PrAg3Sb2 (P-3m1)

This crystal was built from LaAg3Sb2 (P-3m1) by replacing La by Pr.

How was it computed?
PBEsol: plane-wave DFT (VASP), gave the structure
SevenNet-0: machine-learned potential, relaxed for itself
r2SCAN: meta-GGA DFT (VASP), relaxed for itself

Computing times, on virtual CPUs of a shared Intel Xeon server
Method | k-points | One run
PBEsol (VASP) | 9×9×5 | 16 min on 2 CPUs
r2SCAN (VASP) | 9×9×5 | 6.4 min on 4 CPUs
mTASK (VASP) | 9×9×5 | 25 min on 2 CPUs
SevenNet-0 | n/a | under 1 s on 1 CPU
One run is the wall time to compute the 6-atom cell from scratch, at fixed geometry with those k-points, plus any analysis of its bands, orbitals and charges, which differs between methods.

PBEsol: Without U the 4f levels lie too near the Fermi level. r2SCAN: Without U the 4f levels lie too near the Fermi level. The density of states is a broadened average over interpolated bands, and can be 20% or more from the value at the Fermi level itself. The spins were started parallel, and another order may lie lower.

Where are the atoms?
The crystal is trigonal (P-3m1). Its primitive cell in extended XYZ format, in Å:
6
Lattice="3.9892 2.3032 0 -3.9892 2.3032 0 0 0 7.2218" pbc="T T T"
Ag 0 0 3.611
Ag -1.33 2.303 2.514
Ag 1.33 2.303 4.707
Sb -1.33 2.303 5.526
Sb 1.33 2.303 1.696
Pr 0 0 0

What does the calculation predict?
Property | PBEsol | SevenNet-0 | r2SCAN
Formation energy (eV/atom) | −0.383 | −0.376 | −0.512
Spin moment per atom (μB) | 0.35 | n/a | 0.37
Volume per atom (Å³) | 22.12 | 23.61 | 23.66
Density of states at E_F (states/eV per atom) | 1.26 | n/a | 0.69

It has no band gap in PBEsol, and the states at the Fermi level are mainly Pr f. All-electron PBEsol in the program FLEUR disagrees on the density of states at E_F, giving 2.62 states/eV per atom. The hybrid HSE06 in the program VASP has no result, as it failed a test of convergence.

What is known of its stability?
At 0 K, SevenNet-0 finds almost no stiffness against one strain.